Relaxed structures: CaAl2Si2

Biaxial strain was applied to CaAl2Si2 in the (0001) plane. Positive strain is tensile. The atoms and the rest of the lattice relaxed, so that the only stress is the imposed one.

CaAl2Si2 (P-3m1), relaxed in PBEsol+D3 (GPAW):
{"group": "P-3m1", "cell": {"a": 4.114, "c": 6.933}, "sites": [["Al", "2d", "1/3", "2/3", 0.6299], ["Ca", "1a", 0, 0, 0], ["Si", "2d", "1/3", "2/3", 0.2595]]}

CaAl2Si2 (P-3m1), relaxed in PBEsol (SIESTA):
{"group": "P-3m1", "cell": {"a": 4.141, "c": 6.949}, "sites": [["Al", "2d", "1/3", "2/3", 0.6321], ["Ca", "1a", 0, 0, 0], ["Si", "2d", "1/3", "2/3", 0.2594]]}

CaAl2Si2 (P-3m1), +1% biaxial strain in the (0001) plane, relaxed in PBE (VASP):
{"group": "P-3m1", "cell": {"a": 4.2, "c": 7.041}, "sites": [["Al", "2d", "1/3", "2/3", 0.6323], ["Ca", "1a", 0, 0, 0], ["Si", "2d", "1/3", "2/3", 0.2638]]}

CaAl2Si2 (P-3m1), +1% biaxial strain in the (0001) plane, relaxed in PBEsol+D3 (GPAW):
{"group": "P-3m1", "cell": {"a": 4.155, "c": 6.888}, "sites": [["Al", "2d", "1/3", "2/3", 0.632], ["Ca", "1a", 0, 0, 0], ["Si", "2d", "1/3", "2/3", 0.2594]]}

CaAl2Si2 (P-3m1), +1% biaxial strain in the (0001) plane, relaxed in r2SCAN (VASP):
{"group": "P-3m1", "cell": {"a": 4.178, "c": 7.067}, "sites": [["Al", "2d", "1/3", "2/3", 0.6303], ["Ca", "1a", 0, 0, 0], ["Si", "2d", "1/3", "2/3", 0.2659]]}

CaAl2Si2 (P-3m1), +1% biaxial strain in the (0001) plane, relaxed in PBEsol (SIESTA):
{"group": "P-3m1", "cell": {"a": 4.182, "c": 6.907}, "sites": [["Al", "2d", "1/3", "2/3", 0.6342], ["Ca", "1a", 0, 0, 0], ["Si", "2d", "1/3", "2/3", 0.2594]]}

CaAl2Si2 (P-3m1), +2% biaxial strain in the (0001) plane, relaxed in PBE (VASP):
{"group": "P-3m1", "cell": {"a": 4.241, "c": 6.998}, "sites": [["Al", "2d", "1/3", "2/3", 0.6342], ["Ca", "1a", 0, 0, 0], ["Si", "2d", "1/3", "2/3", 0.264]]}

CaAl2Si2 (P-3m1), +2% biaxial strain in the (0001) plane, relaxed in PBEsol+D3 (GPAW):
{"group": "P-3m1", "cell": {"a": 4.196, "c": 6.842}, "sites": [["Al", "2d", "1/3", "2/3", 0.6342], ["Ca", "1a", 0, 0, 0], ["Si", "2d", "1/3", "2/3", 0.2595]]}

CaAl2Si2 (P-3m1), +2% biaxial strain in the (0001) plane, relaxed in r2SCAN (VASP):
{"group": "P-3m1", "cell": {"a": 4.219, "c": 7.027}, "sites": [["Al", "2d", "1/3", "2/3", 0.6321], ["Ca", "1a", 0, 0, 0], ["Si", "2d", "1/3", "2/3", 0.266]]}

CaAl2Si2 (P-3m1), +2% biaxial strain in the (0001) plane, relaxed in PBEsol (SIESTA):
{"group": "P-3m1", "cell": {"a": 4.223, "c": 6.864}, "sites": [["Al", "2d", "1/3", "2/3", 0.6363], ["Ca", "1a", 0, 0, 0], ["Si", "2d", "1/3", "2/3", 0.2596]]}

CaAl2Si2 (P-3m1), +3% biaxial strain in the (0001) plane, relaxed in PBE (VASP):
{"group": "P-3m1", "cell": {"a": 4.283, "c": 6.955}, "sites": [["Al", "2d", "1/3", "2/3", 0.6361], ["Ca", "1a", 0, 0, 0], ["Si", "2d", "1/3", "2/3", 0.2641]]}

CaAl2Si2 (P-3m1), +3% biaxial strain in the (0001) plane, relaxed in PBEsol+D3 (GPAW):
{"group": "P-3m1", "cell": {"a": 4.237, "c": 6.791}, "sites": [["Al", "2d", "1/3", "2/3", 0.6365], ["Ca", "1a", 0, 0, 0], ["Si", "2d", "1/3", "2/3", 0.2595]]}

CaAl2Si2 (P-3m1), +3% biaxial strain in the (0001) plane, relaxed in r2SCAN (VASP):
{"group": "P-3m1", "cell": {"a": 4.261, "c": 6.987}, "sites": [["Al", "2d", "1/3", "2/3", 0.6338], ["Ca", "1a", 0, 0, 0], ["Si", "2d", "1/3", "2/3", 0.2662]]}

CaAl2Si2 (P-3m1), +3% biaxial strain in the (0001) plane, relaxed in PBEsol (SIESTA):
{"group": "P-3m1", "cell": {"a": 4.265, "c": 6.815}, "sites": [["Al", "2d", "1/3", "2/3", 0.6388], ["Ca", "1a", 0, 0, 0], ["Si", "2d", "1/3", "2/3", 0.2596]]}

CaAl2Si2 (P-3m1), +3% biaxial strain in the (0001) plane, other dimensions held, relaxed in PBE (VASP):
{"group": "P-3m1", "cell": {"a": 4.283, "c": 7.083}, "sites": [["Al", "2d", "1/3", "2/3", 0.634], ["Ca", "1a", 0, 0, 0], ["Si", "2d", "1/3", "2/3", 0.2662]]}

CaAl2Si2 (P-3m1), +3% biaxial strain in the (0001) plane, other dimensions held, relaxed in PBEsol+D3 (GPAW):
{"group": "P-3m1", "cell": {"a": 4.237, "c": 6.933}, "sites": [["Al", "2d", "1/3", "2/3", 0.6337], ["Ca", "1a", 0, 0, 0], ["Si", "2d", "1/3", "2/3", 0.2618]]}

CaAl2Si2 (P-3m1), +3% biaxial strain in the (0001) plane, other dimensions held, relaxed in r2SCAN (VASP):
{"group": "P-3m1", "cell": {"a": 4.261, "c": 7.108}, "sites": [["Al", "2d", "1/3", "2/3", 0.6318], ["Ca", "1a", 0, 0, 0], ["Si", "2d", "1/3", "2/3", 0.2681]]}

CaAl2Si2 (P-3m1), +3% biaxial strain in the (0001) plane, other dimensions held, relaxed in PBEsol (SIESTA):
{"group": "P-3m1", "cell": {"a": 4.265, "c": 6.949}, "sites": [["Al", "2d", "1/3", "2/3", 0.6361], ["Ca", "1a", 0, 0, 0], ["Si", "2d", "1/3", "2/3", 0.2618]]}
